Relaxed structures: W3MoSi8

Hydrostatic pressure was applied to W3MoSi8. The atoms and the lattice relaxed at each pressure.

W3MoSi8 (C2/m), at 2 GPa, relaxed in PBEsol (GPAW):
{"group": "C2/m", "cell": {"a": 12.364, "b": 3.193, "c": 8.435, "beta": 106.88}, "sites": [["Mo", "2d", 0, 0.5, 0.5], ["Si", "4i", 0.0833, 0, 0.7484], ["Si", "4i", 0.0837, 0.5, 0.2494], ["Si", "4i", 0.1662, 0, 0.501], ["Si", "4i", 0.1663, 0.5, 0.0006], ["W", "2a", 0, 0, 0], ["W", "4i", 0.25, 0.5, 0.75]]}

W3MoSi8 (C2/m), at 4 GPa, relaxed in PBEsol (GPAW):
{"group": "C2/m", "cell": {"a": 12.331, "b": 3.183, "c": 8.415, "beta": 106.91}, "sites": [["Mo", "2d", 0, 0.5, 0.5], ["Si", "4i", 0.0832, 0, 0.7484], ["Si", "4i", 0.0837, 0.5, 0.2495], ["Si", "4i", 0.1662, 0, 0.5009], ["Si", "4i", 0.1663, 0.5, 0.0006], ["W", "2a", 0, 0, 0], ["W", "4i", 0.25, 0.5, 0.75]]}

W3MoSi8 (C2/m), at 8 GPa, relaxed in PBEsol (GPAW):
{"group": "C2/m", "cell": {"a": 12.267, "b": 3.165, "c": 8.376, "beta": 106.97}, "sites": [["Mo", "2d", 0, 0.5, 0.5], ["Si", "4i", 0.0831, 0, 0.7486], ["Si", "4i", 0.0836, 0.5, 0.2497], ["Si", "4i", 0.1662, 0, 0.5007], ["Si", "4i", 0.1664, 0.5, 0.0004], ["W", "2a", 0, 0, 0], ["W", "4i", 0.25, 0.5, 0.75]]}
